Relaxed structures from a DFT study of interstitial As in CaF2 (Fm-3m)

They can include metastable forms and reference structures, such as a clean host or a free molecule. Learned potentials proposed many of the starting structures, and made any amorphous part.

A periodic cell (AsCa39F78, charge +3), relaxed in r2SCAN:
118
Lattice="-8.1575 5.4383 8.1575 -8.1575 -8.1575 5.4383 8.1575 5.4383 8.1575" pbc="T T T"
F -1.361 -1.369 1.366
Ca -2.71 -0.037 2.731
F -4.107 -4.059 4.097
F -4.095 -1.354 4.089
F -1.342 -1.354 4.087
F -4.104 1.348 4.073
F -1.348 1.326 4.084
F 1.362 1.46 4.088
Ca -2.712 -2.674 5.442
Ca -5.472 -0.001 5.439
Ca -5.454 -5.439 5.46
Ca 0.023 -0.004 5.456
Ca -2.737 2.465 5.453
Ca 2.818 2.622 5.454
F -4.031 4.141 6.744
F 1.282 4.234 6.67
F -6.822 -6.813 6.803
F -4.065 -4.072 6.778
F -4.064 -1.335 6.789
F -1.361 -1.341 6.809
F -4.108 1.343 6.827
F -1.346 1.33 6.825
F -6.821 1.367 6.782
F 1.37 1.457 6.826
F -1.461 4.049 6.847
F -6.821 4.066 6.808
F 4.002 4.076 6.814
F -6.79 -4.094 6.915
F -6.792 -1.358 6.888
Ca -8.211 -5.496 8.115
Ca -5.339 -2.712 8.064
Ca -8.207 0.049 8.108
Ca -2.717 -0.009 8.19
Ca -5.459 2.713 8.158
Ca -0.049 2.679 8.222
Ca 8.128 5.422 8.169
Ca 2.819 5.44 8.267
Ca -2.737 5.442 8.423
F 1.363 4.087 9.449
F -9.571 -4.104 9.504
F -4.142 -4.082 9.518
F -1.395 -1.355 9.538
F -9.613 -1.322 9.487
F -4.156 -1.35 9.52
F -6.79 1.272 9.507
F -9.504 1.397 9.503
F -4.062 1.391 9.52
F -1.379 1.362 9.542
F 1.338 1.363 9.545
F -6.799 4.052 9.517
F -4.109 4.071 9.54
F 4.092 4.063 9.541
F -1.347 4.079 9.564
F -6.803 -3.889 9.719
F -6.872 -1.501 9.667
Ca -10.707 -2.716 10.884
As -7.69 -2.712 10.887
Ca -2.74 -2.715 10.886
Ca -0.03 0.011 10.903
Ca -5.339 0.106 10.877
Ca -10.894 0.262 10.881
Ca -8.137 2.733 10.876
Ca -2.711 2.725 10.922
Ca 2.683 2.73 10.893
Ca -5.473 5.436 10.892
Ca 0.021 5.451 10.892
F -6.81 -1.534 12.058
F -12.159 -1.413 12.191
F -1.389 -1.369 12.245
F -6.793 1.272 12.241
F -9.507 1.403 12.249
F -6.804 4.085 12.245
F -4.092 4.083 12.243
F -1.343 4.082 12.245
F 1.352 4.083 12.246
F -4.071 6.784 12.23
F -1.363 6.803 12.229
F 1.358 6.81 12.208
F -9.572 -1.326 12.265
F -4.143 -1.347 12.251
F -4.068 1.378 12.258
F -1.363 1.362 12.258
F 1.358 1.357 12.285
Ca -2.719 -0.021 13.589
Ca -5.471 2.73 13.595
Ca 0.02 2.716 13.598
Ca -2.71 5.439 13.564
Ca -0.031 8.157 13.58
Ca -8.211 0.067 13.653
F -6.789 -1.336 14.853
F -4.11 1.344 14.938
F -1.352 1.342 14.936
F -4.106 4.097 14.947
F -1.345 4.086 14.924
F -1.378 6.805 14.946
F -1.396 9.521 14.949
F -4.064 -1.358 14.991
F -1.38 -1.375 14.959
F -12.267 -1.337 14.983
F -9.509 -1.333 14.995
F -9.54 1.381 14.965
F -6.822 1.386 14.966
F -6.798 4.115 14.97
F -4.059 6.775 14.965
Ca -2.74 2.723 16.066
Ca -10.879 0.029 16.34
Ca -5.455 0.009 16.308
Ca -8.187 2.743 16.317
Ca -5.456 5.453 16.33
Ca -2.717 8.175 16.299
F -9.548 1.38 17.683
F -6.806 1.36 17.663
F -4.004 1.417 17.734
F -4.027 4.022 17.742
F -6.818 4.1 17.679
F -4.109 6.823 17.665
Ca -5.64 2.724 19.042
F -6.809 4.09 20.418

A periodic cell (AsCa20F40, charge -2, atomic moments summing to 0.5 μB), relaxed in r2SCAN:
61
Lattice="-2.7192 5.4383 8.1575 8.1575 5.4383 2.7192 -8.1575 5.4383 -2.7192" pbc="T T T"
As -4.157 6.806 -1.113
Ca -2.815 2.857 -0.019
Ca -5.662 5.08 0.099
Ca -2.527 8.44 0.168
F 1.055 1.663 1.112
F 1.372 6.832 1.196
F 1.248 9.648 1.184
F -1.349 4.195 1.323
F 1.391 4.247 1.314
F -6.738 6.773 1.307
F -1.177 6.913 1.321
F -4.06 9.785 1.329
F -4.03 4.33 1.491
F -1.235 9.724 1.46
F -3.594 7.356 1.876
Ca 0.036 2.843 2.657
Ca -2.631 5.586 2.737
Ca 2.773 5.646 2.651
Ca 0.148 8.181 2.69
Ca -5.417 8.262 2.654
F 2.69 8.277 2.742
Ca -2.663 10.996 2.727
F 1.388 4.101 4.021
F -1.311 4.195 4.041
F 1.303 6.713 4.044
F -1.307 6.93 4.04
F -9.48 9.634 4.03
F -6.756 9.615 3.991
F -4.036 9.57 3.998
F -4.004 12.354 4.015
F 4.163 6.882 4.136
F 6.708 6.94 4.073
F -1.385 9.642 4.083
F -1.291 12.376 4.058
F -4.055 6.817 4.221
F 1.138 9.503 4.287
Ca 2.752 8.221 5.335
Ca -5.298 10.965 5.297
Ca 0.03 5.496 5.422
Ca -2.721 8.25 5.378
Ca -2.657 13.72 5.401
Ca -0.005 11.029 5.456
F 1.404 6.914 6.596
F -6.634 9.551 6.603
F -1.344 6.909 6.668
F -4.029 9.585 6.749
F -1.376 9.661 6.723
F -3.797 12.297 6.668
F 1.42 12.352 6.744
F -4.08 6.932 6.824
F 4.12 9.579 6.796
F 1.379 9.654 6.803
F -1.238 12.395 6.76
Ca -0.049 8.315 8.032
Ca -2.73 5.612 8.077
Ca 2.752 10.924 8.141
Ca -2.718 10.959 8.095
Ca 0.057 13.703 8.191
F 1.463 12.289 9.407
F 4.154 9.635 9.512
F 1.404 9.709 9.529

A periodic cell (AsCa39F78, charge -2, atomic moments summing to 0.5 μB), relaxed in r2SCAN:
118
Lattice="-8.1575 5.4383 8.1575 -8.1575 -8.1575 5.4383 8.1575 5.4383 8.1575" pbc="T T T"
F -1.401 -1.341 1.335
Ca -2.712 -0.03 2.747
F -4.107 -4.098 4.064
F -4.107 -1.389 4.077
F -1.5 -1.416 4.107
F -4.073 1.332 4.089
F -1.36 1.339 4.076
F 1.342 1.451 4.053
Ca -5.45 -5.437 5.421
Ca -2.749 -2.759 5.44
Ca -5.418 -0.015 5.431
Ca 0.018 -0.025 5.423
Ca -2.728 2.701 5.421
Ca 2.723 2.736 5.41
F -6.867 -6.753 6.725
F -6.802 -4.08 6.794
F -4.128 -4.087 6.797
F -6.701 -1.359 6.799
F -4.038 -1.367 6.795
F -1.346 -1.364 6.807
F -6.753 1.348 6.788
F -4.062 1.346 6.779
F -1.354 1.349 6.777
F 1.366 1.305 6.781
F -1.369 4.049 6.78
F 1.355 4.047 6.783
F -6.806 4.077 6.791
F -4.079 4.055 6.759
F 4.061 4.135 6.804
Ca -8.187 -5.435 8.132
Ca -2.724 0.003 8.15
Ca 0.031 2.702 8.127
Ca -5.431 -2.703 8.16
Ca -8.1 0.002 8.201
Ca -5.429 2.703 8.159
Ca -2.738 5.422 8.153
F -6.847 4.067 9.386
F -4.09 4.086 9.386
F -9.519 -4.103 9.506
F -6.809 -4.05 9.486
F -4.075 -4.026 9.502
F -6.784 -1.364 9.52
F -1.387 -1.352 9.527
F -4.09 -1.335 9.506
F -9.553 1.342 9.521
F -1.314 1.335 9.471
F 1.378 1.336 9.492
F -6.782 1.358 9.516
F -4.063 1.353 9.463
F 1.364 4.035 9.498
F -1.33 4.069 9.463
F 4.061 4.078 9.517
F -9.487 -1.362 9.558
Ca -8.243 2.723 10.814
Ca -2.654 2.718 10.815
Ca 2.717 2.713 10.848
Ca -5.558 5.469 10.764
Ca -8.179 -2.767 10.856
Ca -2.722 -2.722 10.866
Ca -10.907 -0.025 10.866
Ca 0.001 -0.002 10.871
Ca -0.005 5.395 10.896
Ca -5.448 -0.014 10.972
F -7.205 4.294 11.948
F -7.028 1.346 12.129
F -3.963 1.286 12.086
F -6.905 -1.47 12.156
F -9.56 -1.404 12.234
F -4.016 -1.44 12.166
F -1.367 -1.339 12.233
F -9.597 1.302 12.246
F -1.315 1.339 12.222
F 1.375 1.344 12.213
F -1.167 4.058 12.225
F 1.426 4.064 12.23
F -4.073 6.929 12.214
F -12.258 -1.374 12.288
F -1.288 6.849 12.251
F 1.385 6.789 12.256
As -4.249 4.039 12.634
Ca -0.046 -2.701 13.563
Ca -5.443 -2.603 13.591
Ca -8.159 -0.109 13.595
F -5.486 -0.036 13.629
Ca -2.841 0.024 13.599
Ca 0.028 2.692 13.578
Ca 0.054 8.186 13.592
Ca -5.72 2.195 13.729
Ca -2.472 5.583 13.772
F -1.378 -1.357 14.948
F -12.273 -1.342 14.932
F -9.605 1.35 14.948
F -1.38 1.356 14.944
F -4.069 6.981 14.915
F -1.37 9.543 14.932
F -6.889 -1.505 15.027
F -9.561 -1.389 14.967
F -4.001 -1.439 15.048
F -6.779 3.929 14.96
F -1.107 4.068 14.965
F -4.072 1.477 15.117
F -1.213 6.928 15.072
F -7.087 1.196 15.187
F -3.42 4.699 15.634
Ca -5.444 -0.066 16.256
Ca -10.895 -0.018 16.31
Ca -2.669 2.766 16.343
Ca -5.394 5.421 16.273
Ca -2.755 8.188 16.319
Ca -8.218 2.728 16.363
F -4.079 1.313 17.691
F -9.524 1.355 17.681
F -6.78 1.367 17.708
F -6.824 4.081 17.66
F -4.089 6.798 17.674
F -4.136 4.008 17.841
Ca -5.45 2.686 19.049
F -6.81 4.07 20.369

A periodic cell (AsCa39F78, charge -2, atomic moments summing to 0.6 μB), relaxed in r2SCAN:
118
Lattice="-8.1575 5.4383 8.1575 -8.1575 -8.1575 5.4383 8.1575 5.4383 8.1575" pbc="T T T"
Ca -2.612 0.168 2.601
F -4.069 -1.358 4.038
F -1.366 -1.347 4.033
F -4.087 -4.094 4.094
F -4.066 1.325 4.066
F -1.283 1.317 4.131
F 1.372 1.275 4.323
Ca -2.677 2.733 5.334
Ca -2.73 -2.714 5.397
Ca -5.425 -0.042 5.411
Ca -0.012 -0.038 5.483
Ca 2.784 2.693 5.468
Ca -5.481 -5.442 5.57
F -6.663 3.781 6.628
F -4.06 1.361 6.732
F -4.106 -4.032 6.787
F -4.047 -1.359 6.77
F -1.362 -1.391 6.761
F -6.704 -1.292 6.807
F -6.778 1.3 6.786
F -1.352 1.366 6.759
F -4.004 4.043 6.794
F -1.305 4.066 6.8
F 4.091 4.092 6.806
F 1.38 1.351 6.896
F 1.386 4.072 6.855
F -7.045 -3.777 6.979
F -5.931 -5.946 7.699
Ca -2.731 0.018 8.093
Ca -5.358 2.672 8.133
Ca 2.753 5.417 8.15
Ca -5.434 -2.714 8.171
Ca -8.106 -0.008 8.168
Ca 0.019 2.701 8.163
Ca -8.007 -5.362 8.442
F -1.445 -1.293 9.387
F -1.362 1.369 9.404
F -4.017 -4.083 9.536
F -4.08 -1.365 9.504
F -6.778 -1.329 9.547
F -9.496 1.345 9.52
F -4.059 1.332 9.479
F -6.761 1.391 9.517
F -9.505 3.996 9.487
F -6.713 4.07 9.516
F -4.059 4.059 9.5
F -1.339 4.071 9.497
F 1.396 4.068 9.531
F 4.108 4.072 9.523
F -9.397 -3.944 9.629
F -9.496 -1.345 9.557
F 1.357 1.348 9.567
F -6.677 -3.993 9.7
Ca -2.616 -2.754 10.851
Ca -8.102 -2.655 10.942
Ca -0.044 -0.06 10.866
Ca -10.851 -0.024 10.869
Ca -5.423 0.001 10.85
Ca -8.157 2.719 10.878
Ca -2.743 2.732 10.854
Ca 2.732 2.697 10.904
Ca 0.01 5.4 10.854
Ca -5.399 5.51 10.892
F -0.373 -2.256 11.352
F -1.46 1.27 11.943
F -12.104 -1.356 12.163
F -3.954 -1.322 12.175
F 1.381 1.242 12.234
F -9.524 1.365 12.226
F -6.849 1.353 12.226
F -4.245 1.454 12.155
F 1.338 3.996 12.234
F -6.826 4.085 12.215
F -4.103 4.114 12.225
F -1.354 4.074 12.179
F -1.355 6.731 12.202
F 1.36 6.722 12.217
F -9.442 -1.342 12.264
F -6.711 -1.331 12.272
F -4.008 6.768 12.3
F -14.468 -1.867 12.811
Ca -10.838 -2.741 13.545
Ca -0.125 2.606 13.525
Ca -0.018 8.051 13.513
Ca -8.167 0.017 13.623
Ca -5.512 2.792 13.588
Ca -2.675 5.335 13.638
Ca -3.054 0.239 13.673
F -2.269 2.252 14.088
As -0.63 -0.842 14.151
F -12.079 -1.449 14.874
F -4.182 -1.388 14.915
F -9.592 1.35 14.938
F -6.955 1.381 14.948
F -1.469 9.243 14.888
F -9.469 -1.376 14.958
F -6.806 -1.37 14.954
F -4.467 1.447 15.027
F -6.825 4.085 15.008
F -4.121 4.116 14.968
F -1.227 4.142 15.047
F -1.348 6.731 14.957
F -4.062 6.777 14.993
F -2.362 0.23 15.964
Ca 0.084 10.365 16.074
Ca -10.928 -0.035 16.286
Ca -2.739 2.612 16.269
Ca -2.75 8.091 16.345
Ca -5.444 -0.035 16.36
Ca -8.182 2.708 16.371
Ca -5.429 5.42 16.352
F -9.518 1.283 17.612
F -6.811 1.321 17.631
F -4.114 1.359 17.739
F -4.05 4.048 17.651
F -6.739 4.093 17.733
F -4.082 6.771 17.712
Ca -5.418 2.692 19.069

A periodic cell (AsCa39F78, charge -2, atomic moments summing to 0.6 μB), relaxed in r2SCAN:
118
Lattice="-8.1575 5.4383 8.1575 -8.1575 -8.1575 5.4383 8.1575 5.4383 8.1575" pbc="T T T"
F -1.328 -1.375 1.35
Ca -2.652 -0.016 2.635
F -3.699 -1.458 3.979
F -3.91 1.429 3.972
F -4.053 -4.147 4.09
F -1.213 -1.337 4.1
F -1.306 1.349 4.078
F 1.396 1.346 4.075
F -5.83 -2.365 5.184
Ca -5.115 -0.087 5.168
Ca -5.469 -5.394 5.424
Ca 2.713 2.745 5.403
Ca -2.718 2.758 5.409
Ca -2.706 -2.777 5.474
Ca 0.022 -0.003 5.456
F -4.196 1.405 6.734
F -1.36 4.091 6.734
F 1.34 4.077 6.727
F -6.689 4.167 6.702
F -6.773 -6.829 6.767
F -6.853 -4.172 6.81
F -4.083 -4.093 6.829
F -1.348 -1.365 6.8
F -3.988 -1.337 6.796
F -1.437 1.348 6.754
F 1.296 1.38 6.77
F -4.052 4.085 6.782
F 4.041 4.078 6.79
F -7.726 2.244 7.719
Ca -5.56 -2.612 7.969
Ca -2.759 0.001 8.142
Ca -0.054 2.706 8.118
Ca -8.126 -5.507 8.173
Ca -5.507 2.733 8.178
Ca 2.681 5.376 8.211
Ca -8.22 0.255 8.665
F 1.232 4.005 9.364
F -1.443 4.062 9.38
F -9.507 -4.065 9.495
F -4.102 -4.08 9.483
F -6.804 -4.046 9.465
F -9.583 -1.357 9.509
F -4.119 -1.376 9.493
F -1.411 -1.405 9.478
F -4.066 1.347 9.487
F -1.373 1.319 9.458
F 1.313 1.36 9.484
F 4.095 4.043 9.471
F -4.109 4.074 9.489
F -6.804 -1.329 9.604
F -6.773 4.122 9.565
F -6.656 1.408 9.808
F -9.643 1.497 9.82
Ca -0.035 -0.083 10.8
Ca -2.697 2.693 10.837
Ca -2.764 -2.77 10.851
Ca -8.152 -2.727 10.86
Ca -10.937 -0.015 10.919
Ca -5.398 5.455 10.864
Ca 0.126 5.501 10.937
Ca -5.383 -0.046 10.95
Ca -8.103 2.785 10.961
Ca 2.728 2.75 10.975
F 2.246 4.916 11.317
F -1.01 3.815 11.854
F -1.45 1.15 12.126
F 1.271 1.208 12.093
F -1.363 -1.482 12.203
F -9.519 -1.356 12.233
F -4.077 -1.408 12.248
F -4.081 1.342 12.237
F -4.016 4.083 12.171
F -4.057 6.778 12.241
F -12.26 -1.371 12.251
F -6.806 -1.374 12.277
F -9.485 1.345 12.338
F -6.779 1.358 12.348
F -6.696 4.1 12.272
F -1.365 6.768 12.31
F 1.461 7.063 12.328
Ca -0.115 2.423 13.493
Ca -10.88 -2.72 13.588
Ca -2.726 -0.063 13.589
Ca -8.15 -0.002 13.631
Ca -5.371 2.734 13.62
Ca -2.682 5.329 13.601
Ca 0.028 8.117 13.678
F -2.182 3.211 14.076
As 0.631 4.857 14.452
F -4.066 -1.39 14.919
F -1.302 -1.447 14.9
F -12.216 -1.344 14.942
F -6.786 -1.313 14.942
F -4.093 1.317 14.947
F -4.2 6.855 14.929
F -1.436 9.425 14.917
F -9.499 -1.372 14.996
F -1.351 1.115 15.019
F -9.517 1.334 15.012
F -6.788 1.378 14.981
F -6.829 4.082 14.958
F -4.213 4.157 15.03
F -1.765 6.335 15.37
Ca -2.719 2.699 16.22
Ca -10.88 -0.017 16.35
Ca -5.42 0.006 16.308
Ca -8.154 2.704 16.312
Ca -5.475 5.5 16.321
Ca -2.751 8.121 16.342
Ca 0.023 10.777 16.264
F -4.063 1.392 17.644
F -6.806 4.093 17.641
F -9.505 1.32 17.698
F -6.795 1.445 17.658
F -4.077 4.096 17.667
F -4.137 6.794 17.712
Ca -5.414 2.749 18.988
F -6.807 4.06 20.37

A periodic cell (AsCa20F40, charge +2, atomic moments summing to 0.6 μB), relaxed in r2SCAN:
61
Lattice="-2.7192 5.4383 8.1575 8.1575 5.4383 2.7192 -8.1575 5.4383 -2.7192" pbc="T T T"
F -4.16 6.825 -1.371
F -4.071 4.153 -1.35
F -6.806 6.805 -1.34
As -0.025 0.895 -0.006
Ca -2.825 2.816 0.024
Ca -0.024 5.342 -0.004
Ca -5.473 5.426 0.038
Ca -2.991 8.186 -0.013
Ca -0.02 8.55 -0.007
F -6.82 6.85 1.343
F -1.318 6.901 1.303
F 1.29 6.891 1.291
F -4.166 9.566 1.344
F -4.109 4.133 1.364
F -1.394 4.089 1.367
F 1.342 4.085 1.364
F -4.123 6.816 1.372
F -1.467 9.433 1.417
F 1.397 9.43 1.441
Ca -2.734 5.514 2.71
Ca 2.687 5.514 2.703
Ca -5.457 8.196 2.717
Ca -2.79 10.864 2.707
Ca 0 2.817 2.792
Ca -0.031 8.184 2.962
F -1.369 4.151 4.04
F -9.456 9.432 4.01
F -1.377 12.265 4.019
F 1.343 4.128 4.082
F -4.106 6.848 4.087
F -1.391 6.829 4.129
F 1.353 6.817 4.093
F 4.066 6.847 4.077
F 6.749 6.805 4.094
F -6.76 9.568 4.087
F -4.114 9.571 4.069
F -1.398 9.594 4.106
F 1.323 9.573 4.135
F -4.123 12.254 4.057
Ca -2.739 13.625 5.19
Ca 0.018 5.429 5.441
Ca 2.694 8.197 5.433
Ca -2.77 8.258 5.351
Ca -5.454 10.95 5.447
Ca -0.036 10.95 5.438
F 4.065 9.568 6.732
F -4.123 6.807 6.767
F -1.364 6.807 6.773
F 1.325 6.846 6.792
F -4.117 9.525 6.787
F -1.377 9.528 6.782
F 1.341 9.568 6.783
F -1.45 12.336 6.841
F 1.35 12.256 6.771
F -4.053 12.337 6.86
Ca 0.053 8.256 8.125
Ca 2.702 10.866 8.106
Ca 0.215 13.623 8.16
F 3.991 9.431 9.429
F 1.303 9.592 9.496
F 1.391 12.269 9.517

A periodic cell (AsCa20F40, charge +4, net moment 1 μB), relaxed in HSE06:
61
Lattice="-2.7192 5.4383 8.1575 8.1575 5.4383 2.7192 -8.1575 5.4383 -2.7192" pbc="T T T"
Ca -8.058 5.506 -2.587
F -3.983 4.075 -1.328
F -6.746 6.854 -1.138
Ca -2.699 8.156 -0.078
Ca -2.685 2.728 -0.001
Ca -5.299 5.442 -0.031
Ca -0.06 5.547 0.24
F -4.046 9.531 1.208
F -1.434 4.133 1.348
F 1.331 4.107 1.253
F -4.028 6.868 1.327
F -1.264 9.495 1.299
F -4.169 4.066 1.379
F -1.414 6.849 1.358
F 1.336 6.838 1.419
F 1.421 9.548 1.514
F -6.36 6.377 1.898
Ca -2.67 10.811 2.359
Ca 2.725 5.474 2.635
Ca -0.02 2.848 2.66
Ca -2.788 5.46 2.695
Ca -0.071 8.126 2.729
Ca -5.276 8.353 2.692
F -3.404 12.411 3.933
F 1.419 4.006 4.026
F 4.128 6.771 3.969
F -1.648 9.416 4
F -1.306 4.043 4.091
F -1.359 6.687 4.078
F -4.214 6.906 4.105
F 1.426 6.864 4.109
F -6.801 9.432 4.068
F -4.13 9.853 4.055
F 6.855 6.863 4.15
F 1.005 9.623 4.199
F -9.45 9.691 4.169
F -0.67 11.965 4.331
Ca 0.096 5.454 5.411
Ca -2.678 7.877 5.426
Ca 2.975 8.022 5.446
Ca -5.658 10.852 5.441
Ca -2.518 10.959 5.373
As 0.572 10.856 5.495
Ca -2.696 13.988 5.558
F 1.658 9.811 6.476
F -0.864 9.778 6.564
F -4.131 12.182 6.564
F -3.665 9.563 6.72
F 1.521 6.918 6.815
F 0.975 12.079 6.813
F -6.812 12.24 6.786
F -4.02 6.825 6.882
F -1.268 6.9 6.866
F 4.092 9.61 6.866
F -1.632 12.382 6.869
Ca 0.006 8.135 8.245
Ca -0.094 13.659 8.244
Ca 2.797 10.953 8.303
F 1.373 9.538 9.357
F 1.377 12.298 9.447
F 4.089 9.621 9.609

A periodic cell (AsCa20F40, charge +3), relaxed in HSE06:
61
Lattice="-2.7192 5.4383 8.1575 8.1575 5.4383 2.7192 -8.1575 5.4383 -2.7192" pbc="T T T"
Ca -8.047 5.469 -2.637
F -6.732 6.84 -1.217
Ca -5.288 5.466 -0.057
Ca -2.662 2.771 -0.05
Ca -2.662 8.165 -0.05
Ca 0.01 5.471 0.248
F -1.275 9.519 1.321
F -3.999 9.559 1.279
F -4.091 4.086 1.351
F -1.379 4.107 1.371
F 1.372 4.104 1.405
F -1.376 6.832 1.374
F 1.375 6.835 1.407
F -4.085 6.853 1.35
F 1.428 9.536 1.493
F -6.755 6.648 1.573
Ca -2.618 10.908 2.44
Ca -0.018 2.784 2.726
Ca -2.742 5.47 2.7
Ca 2.762 5.468 2.679
Ca -0.016 8.158 2.73
Ca -5.259 8.315 2.716
F 4.157 6.818 4
F 6.882 6.861 4.039
F 1.432 4.043 4.086
F -1.321 4.16 4.079
F -4.104 6.835 4.098
F -1.321 6.775 4.08
F 1.434 6.885 4.086
F -6.726 9.473 4.079
F -1.387 9.509 4.058
F -9.43 9.592 4.129
F -3.939 9.629 4.101
F -3.923 12.201 4.101
F -1.364 12.296 4.06
F 1.37 9.706 4.27
Ca 0.1 5.469 5.423
Ca 2.899 8.063 5.433
Ca -5.56 10.909 5.412
Ca -2.462 10.908 5.434
Ca -2.648 7.926 5.466
As 0.536 10.907 5.459
Ca -2.651 13.891 5.465
F 1.387 9.725 6.633
F -3.959 9.606 6.71
F 1.357 12.106 6.654
F -3.971 12.205 6.708
F -4.01 6.805 6.837
F 1.434 6.912 6.8
F -6.74 9.548 6.779
F -1.39 9.517 6.84
F 4.058 9.548 6.818
F -6.747 12.266 6.78
F -1.41 12.304 6.841
F -1.271 6.787 6.852
Ca -0.028 8.169 8.217
Ca -0.026 13.644 8.211
Ca 2.823 10.911 8.278
F 1.401 9.535 9.415
F 1.402 12.281 9.423
F 4.145 9.572 9.557

A periodic cell (AsCa20F40, charge +2, net moment 1 μB), relaxed in HSE06:
61
Lattice="-2.7192 5.4383 8.1575 8.1575 5.4383 2.7192 -8.1575 5.4383 -2.7192" pbc="T T T"
Ca -8.065 5.469 -2.67
F -6.743 6.83 -1.305
Ca -5.324 5.47 -0.066
Ca -2.675 2.774 -0.035
Ca -2.675 8.165 -0.035
Ca 0.006 5.47 0.249
F -1.289 9.525 1.306
F -4.014 9.552 1.319
F -4.084 4.091 1.352
F -1.379 4.106 1.37
F 1.375 4.105 1.414
F -4.083 6.848 1.352
F -1.379 6.833 1.371
F 1.375 6.833 1.414
F -6.779 6.856 1.365
F 1.415 9.547 1.414
Ca -2.636 10.908 2.457
Ca -0.005 2.774 2.725
Ca -2.75 5.469 2.697
Ca 2.75 5.469 2.708
Ca -0.005 8.165 2.724
Ca -5.306 8.302 2.725
F 4.143 6.824 4.039
F 6.868 6.852 4.025
F -1.417 9.482 4.019
F -1.417 12.332 4.018
F 1.421 4.096 4.095
F -1.331 4.161 4.071
F -4.1 6.823 4.09
F -1.332 6.777 4.071
F 1.42 6.845 4.094
F -6.728 9.526 4.082
F 1.378 9.523 4.083
F -9.446 9.592 4.098
F -3.936 9.622 4.123
F -3.935 12.196 4.124
Ca 0.089 5.47 5.427
Ca -2.675 7.936 5.45
Ca 2.851 8.075 5.444
Ca -5.506 10.908 5.426
Ca -2.272 10.908 5.441
As 0.952 10.908 5.454
Ca -2.675 13.879 5.45
F -3.957 9.61 6.718
F -3.957 12.204 6.719
F -4.035 6.807 6.822
F -1.289 6.786 6.817
F 1.43 6.85 6.801
F -6.738 9.55 6.785
F 1.368 9.517 6.83
F 4.057 9.555 6.81
F -6.738 12.267 6.786
F 1.368 12.297 6.833
F -1.435 9.482 6.875
F -1.435 12.334 6.875
Ca -0.013 8.171 8.2
Ca -0.014 13.645 8.2
Ca 2.771 10.908 8.272
F 1.391 9.539 9.502
F 4.122 9.569 9.541
F 1.391 12.277 9.502

A periodic cell (AsCa20F40, charge +1), relaxed in HSE06:
61
Lattice="-2.7192 5.4383 8.1575 8.1575 5.4383 2.7192 -8.1575 5.4383 -2.7192" pbc="T T T"
F -4.086 4.139 -1.358
F -4.115 6.826 -1.363
F -6.71 6.917 -1.247
As 0.001 1.515 0.004
Ca -2.801 2.871 0.013
Ca 0 5.429 0.003
Ca -2.858 8.099 0.004
Ca 0.001 9.689 0.002
Ca -5.451 5.457 0.058
F -4.122 9.543 1.341
F -4.108 4.139 1.371
F 4.085 4.14 1.364
F -1.397 4.157 1.395
F 1.392 4.157 1.4
F -4.106 6.811 1.379
F -1.347 6.839 1.357
F 1.355 6.838 1.351
F -6.812 6.861 1.373
F -1.507 9.401 1.48
F 1.476 9.402 1.509
Ca -2.718 5.496 2.738
Ca 2.735 5.497 2.722
Ca -5.439 8.197 2.722
Ca -2.775 10.895 2.71
Ca 0.01 2.871 2.805
Ca 0.002 8.1 2.861
F -9.371 9.401 3.964
F -1.354 12.264 4.045
F -1.361 4.139 4.089
F 1.368 4.139 4.111
F -1.365 6.826 4.119
F 1.375 6.811 4.109
F -4.065 6.861 4.072
F 4.069 6.86 4.067
F -6.754 9.543 4.103
F 1.338 9.544 4.126
F -4.086 9.577 4.053
F -1.358 9.577 4.075
F -4.094 12.249 4.054
F 6.689 6.915 4.169
Ca -2.72 13.538 5.302
Ca 2.72 8.195 5.441
Ca -2.728 8.309 5.359
Ca -5.455 10.935 5.443
Ca -0.001 10.936 5.425
Ca 0.056 5.457 5.455
F -4.163 6.912 6.694
F -1.252 6.915 6.714
F 1.369 6.861 6.815
F 4.1 9.544 6.757
F -4.111 9.593 6.763
F -1.321 9.595 6.769
F 1.389 9.577 6.793
F 1.387 12.248 6.786
F -4.073 12.274 6.813
F -1.372 12.276 6.807
Ca 2.733 10.895 8.105
Ca 0.083 8.308 8.152
Ca 0.138 13.54 8.159
F 3.961 9.399 9.373
F 1.398 12.265 9.526

A periodic cell (AsCa20F40, net moment 1 μB), relaxed in HSE06:
61
Lattice="-2.7192 5.4383 8.1575 8.1575 5.4383 2.7192 -8.1575 5.4383 -2.7192" pbc="T T T"
F -6.862 6.831 -1.356
F -4.28 7.056 -1.219
Ca -2.698 2.715 -0.006
Ca -5.487 5.465 0.002
Ca 0.009 5.511 0.044
Ca -2.728 8.264 0.044
Ca 0.001 10.842 0.033
F -4.144 9.612 1.216
F -4.057 4.09 1.273
F -1.356 6.837 1.302
F 1.402 6.849 1.313
F 1.312 9.523 1.345
F -1.298 4.027 1.444
F 1.345 4.153 1.388
F -6.838 6.775 1.366
F -4.078 6.793 1.37
F -1.375 9.547 1.415
Ca -2.708 5.363 2.633
Ca -5.437 8.105 2.642
Ca -2.756 10.941 2.649
Ca -0.018 2.685 2.733
Ca 2.735 5.504 2.66
Ca 0.049 8.156 2.681
F -3.523 8.987 3.481
F -1.151 6.541 3.893
F 1.378 4.025 4.025
F 1.423 6.788 4.043
F 4.093 6.851 4.016
F -9.493 9.441 4.041
F 1.417 9.541 4.042
F -6.709 9.615 3.99
F -4.193 12.287 3.962
F -1.364 3.975 4.1
F -3.957 6.6 4.102
F 6.776 6.793 4.078
F -1.41 12.138 4.066
F -1.137 9.303 4.219
Ca 0.094 5.31 5.366
Ca -2.302 7.634 5.375
Ca 2.714 8.228 5.366
As -4.023 9.544 5.376
Ca -0.033 10.849 5.449
Ca -2.754 13.578 5.407
Ca -5.841 11.383 5.471
F 1.219 7.027 6.676
F -6.987 9.706 6.661
F -4.209 12.471 6.726
F 4.071 9.472 6.756
F 1.341 9.614 6.789
F -1.388 12.195 6.783
F 1.384 12.302 6.768
F -1.2 6.58 6.899
F -3.96 6.799 6.857
F -1.44 9.445 6.875
F -4.571 10.058 7.284
Ca 2.754 10.918 8.141
Ca 0.031 13.641 8.105
Ca -0.084 8.303 8.194
F 1.367 9.634 9.448
F 4.09 9.601 9.522
F 1.413 12.342 9.475
